Tetragonal Ti2NbNi6Al3 from first principles

Ti2NbNi6Al3 was built from Ti2NbCo6Al3 (P4/mmm; itself made from TiCo2Al by substitution) by replacing Co by Ni.

Method
The geometry is from r2SCAN (our DFT code, 500 eV cutoff) under symmetry constraints. Values from PBEsol (our DFT code) and the machine-learned potential PET-OMat-S follow a separate relaxation.

Computing times, on virtual CPUs of a shared AMD EPYC server
Method | k-points | One run
r2SCAN (our DFT code) | 12×12×2 | 65 s on 1 CPU
PBEsol (our DFT code) | 12×12×2 | 63 s on 1 CPU
r2SCAN (our DFT code, second run) | 12×12×2 | 46 s on 1 CPU
RPA@PBEsol (VASP) | n/a | not given
PET-OMat-S | n/a | under 1 s on 1 CPU
One run is the wall time to compute the 12-atom cell from scratch, at fixed geometry with those k-points, plus any analysis of its bands, orbitals and charges, which differs between methods. The RPA's time for a cell covers about twenty starts of its program, on the primitive cell and several k-meshes, which count as one run.

r2SCAN: This metal's shear constants change too much with the k-mesh or smearing to give. The properties listed below are for a state with no moment on Ni. The density of states is a broadened average over interpolated bands, and can be 20% or more from the value at the Fermi level itself.

Structure
The crystal is tetragonal (P4/mmm). Its primitive cell in extended XYZ format, in Å:
12
Lattice="2.785 0 0 0 2.785 0 0 0 19.497" pbc="T T T"
Al 0 0 13.074
Al 0 0 0
Al 0 0 6.423
Ti 0 0 16.287
Ti 0 0 3.21
Ni 1.392 1.392 14.56
Ni 1.392 1.392 18.007
Ni 1.392 1.392 1.49
Ni 1.392 1.392 4.937
Ni 1.392 1.392 7.882
Ni 1.392 1.392 11.615
Nb 0 0 9.749

Stability
At 0 K, PET-OMat-S finds no imaginary vibration in a supercell of 48 atoms. The RPA's numerical error is about 5 meV per atom in a crystal with a clear gap and 15 in one without, or at times three times that, so it doesn't resolve smaller differences. Its formation energies count from magnetic elements whose own energies can be 0.1 to 0.2 eV per atom off. In RPA@PBEsol (VASP), at the r2SCAN geometry and so with some strain energy, this crystal's formation energy from the elements is −0.444 eV/atom.

Properties
Property | r2SCAN | PBEsol | PET-OMat-S
Formation energy (eV/atom) | −0.496 | −0.507 | −0.490
Volume per atom (Å³) | 12.60 | 12.47 | 12.86
Bulk modulus (GPa) | 179 | 179 | 161
Density of states within 0.4 eV of E_F (states/eV per atom) | 0.78 | 0.81 | n/a
Highest phonon at Γ (cm⁻¹) | n/a | 323 | 318

It has no band gap in r2SCAN, and the states at the Fermi level are mainly Ni d and Ti d. The hybrid HSE06 in our DFT code has no result, as its electronic state failed the program's own checks. The hybrid HSE03 in our DFT code has no result, as its electronic state failed the program's own checks.